Relaxed structures: Sr2CuO3

In Sr2CuO3, one Cu atom in 5 was replaced by Al or Bi. All runs used one cell of 30 atoms, in which the atoms and the lattice relaxed.

Al substituting for Cu in Sr2CuO3 (Immm), 1 in 5, relaxed in r2SCAN:
{"group": "C2/m", "cell": {"a": 11.203, "b": 12.599, "c": 8.035, "beta": 129.57}, "sites": [["Al", "2a", 0, 0, 0], ["Cu", "4i", 0.0995, 0.5, 0.3989], ["Cu", "4i", 0.198, 0, 0.8006], ["O", "2c", 0, 0, 0.5], ["O", "4g", 0, 0.1481, 0], ["O", "4i", 0.1041, 0.5, 0.9064], ["O", "4i", 0.181, 0, 0.2707], ["O", "8j", 0.1018, 0.3449, 0.4016], ["O", "8j", 0.1985, 0.1549, 0.8007], ["Sr", "4g", 0, 0.3529, 0], ["Sr", "8j", 0.1039, 0.1474, 0.4072], ["Sr", "8j", 0.1949, 0.3524, 0.7956]]}

Al substituting for Cu in Sr2CuO3 (Immm), 1 in 5, relaxed in PBEsol:
{"group": "C2/m", "cell": {"a": 11.126, "b": 12.509, "c": 7.981, "beta": 129.56}, "sites": [["Al", "2a", 0, 0, 0], ["Cu", "4i", 0.1005, 0.5, 0.4007], ["Cu", "4i", 0.1979, 0, 0.8016], ["O", "2c", 0, 0, 0.5], ["O", "4g", 0, 0.1491, 0], ["O", "4i", 0.1027, 0.5, 0.9039], ["O", "4i", 0.1833, 0, 0.274], ["O", "8j", 0.1018, 0.3443, 0.4017], ["O", "8j", 0.1986, 0.1552, 0.8013], ["Sr", "4g", 0, 0.3532, 0], ["Sr", "8j", 0.104, 0.1474, 0.4074], ["Sr", "8j", 0.1947, 0.3522, 0.7955]]}

Al substituting for Cu in Sr2CuO3 (Immm), 1 in 5, relaxed in HSE06:
{"group": "C2/m", "cell": {"a": 11.198, "b": 12.522, "c": 8.049, "beta": 128.94}, "sites": [["Al", "2a", 0, 0, 0], ["Cu", "4i", 0.0967, 0.5, 0.3945], ["Cu", "4i", 0.1951, 0, 0.7953], ["O", "2c", 0, 0, 0.5], ["O", "4g", 0, 0.1497, 0], ["O", "4i", 0.1143, 0.5, 0.9207], ["O", "4i", 0.1765, 0, 0.2636], ["O", "8j", 0.1004, 0.3453, 0.3993], ["O", "8j", 0.1956, 0.1541, 0.7963], ["Sr", "4g", 0, 0.3532, 0], ["Sr", "8j", 0.1048, 0.1478, 0.4062], ["Sr", "8j", 0.1946, 0.3528, 0.7944]]}

Bi substituting for Cu in Sr2CuO3 (Immm), 1 in 5, relaxed in r2SCAN:
30
Lattice="-7.055 3.9993 0 5.2911 1.9994 -6.4148 -5.2911 -1.9994 -6.4148" pbc="T T T"
Sr -5.27 1.859 -10.869
Sr -1.811 2.057 -10.949
O -0.111 0.011 -10.683
Sr -3.454 0.129 -8.361
O -8.851 1.995 -8.384
O -5.258 2.006 -8.4
O -1.76 2.002 -8.409
O 1.749 2.015 -8.378
Sr -3.594 4.004 -8.315
Sr -7.077 3.98 -8.237
O -1.819 0 -6.404
O -5.444 0.065 -6.404
Bi -11.879 2.006 -6.404
Cu -8.9 1.992 -6.404
Cu -1.801 1.972 -6.404
Cu 1.745 2.006 -6.404
Cu -5.279 2.056 -6.404
O -5.306 4.042 -6.404
O -1.948 3.952 -6.404
O 1.702 3.975 -6.404
Sr -7.077 3.98 -4.57
Sr -3.594 4.004 -4.493
Sr -3.454 0.129 -4.446
O -8.851 1.995 -4.423
O -5.258 2.006 -4.407
O -1.76 2.002 -4.398
O 1.749 2.015 -4.429
O -0.111 0.011 -2.124
Sr -5.27 1.859 -1.939
Sr -1.811 2.057 -1.858

Bi substituting for Cu in Sr2CuO3 (Immm), 1 in 5, relaxed in PBEsol:
30
Lattice="-6.9991 3.9852 0 5.2491 1.9921 -6.3587 -5.2491 -1.9921 -6.3587" pbc="T T T"
Sr -1.794 2.05 -10.853
Sr -5.229 1.85 -10.777
O -0.117 0.013 -10.569
Sr -3.428 0.13 -8.288
O -8.784 1.986 -8.314
O -5.213 2.002 -8.331
O -1.746 1.992 -8.339
O 1.735 2.009 -8.307
Sr -7.022 3.964 -8.159
Sr -3.564 3.991 -8.245
O -1.812 0.001 -6.348
O -5.392 0.086 -6.348
Bi -11.791 2 -6.348
Cu -8.848 1.983 -6.348
Cu -1.788 1.962 -6.348
Cu 1.734 1.999 -6.348
Cu -5.228 2.05 -6.348
O -1.924 3.921 -6.348
O -5.256 4.025 -6.348
O 1.692 3.96 -6.348
Sr -7.022 3.964 -4.536
Sr -3.564 3.991 -4.451
Sr -3.428 0.13 -4.407
O -8.784 1.986 -4.381
O -5.213 2.002 -4.364
O -1.746 1.992 -4.356
O 1.735 2.009 -4.388
O -0.117 0.013 -2.126
Sr -5.229 1.85 -1.918
Sr -1.794 2.05 -1.842

Bi substituting for Cu in Sr2CuO3 (Immm), 1 in 5, relaxed in HSE06:
30
Lattice="-7.0621 4.0184 0 5.2965 2.009 -6.3926 -5.2965 -2.009 -6.3926" pbc="T T T"
Sr -1.808 2.065 -10.907
Sr -5.284 1.863 -10.82
O -0.107 0 -10.668
O -8.847 1.995 -8.35
O -5.252 2.01 -8.372
O -1.756 2.01 -8.385
Sr -3.449 0.148 -8.326
O 1.747 2.044 -8.347
Sr -3.606 4.023 -8.283
Sr -7.085 3.997 -8.216
O -5.49 -0.028 -6.381
O -1.815 -0.046 -6.381
Bi -11.856 2.007 -6.381
Cu -8.888 1.991 -6.381
Cu -1.797 1.986 -6.381
Cu 1.734 2.036 -6.381
Cu -5.28 2.063 -6.381
O -1.995 4.044 -6.381
O 1.693 3.991 -6.381
O -5.331 4.127 -6.381
Sr -7.085 3.997 -4.547
Sr -3.606 4.023 -4.48
Sr -3.449 0.148 -4.437
O -8.847 1.995 -4.413
O -5.252 2.01 -4.391
O -1.756 2.01 -4.378
O 1.747 2.044 -4.416
O -0.107 0 -2.095
Sr -5.284 1.863 -1.943
Sr -1.808 2.065 -1.856
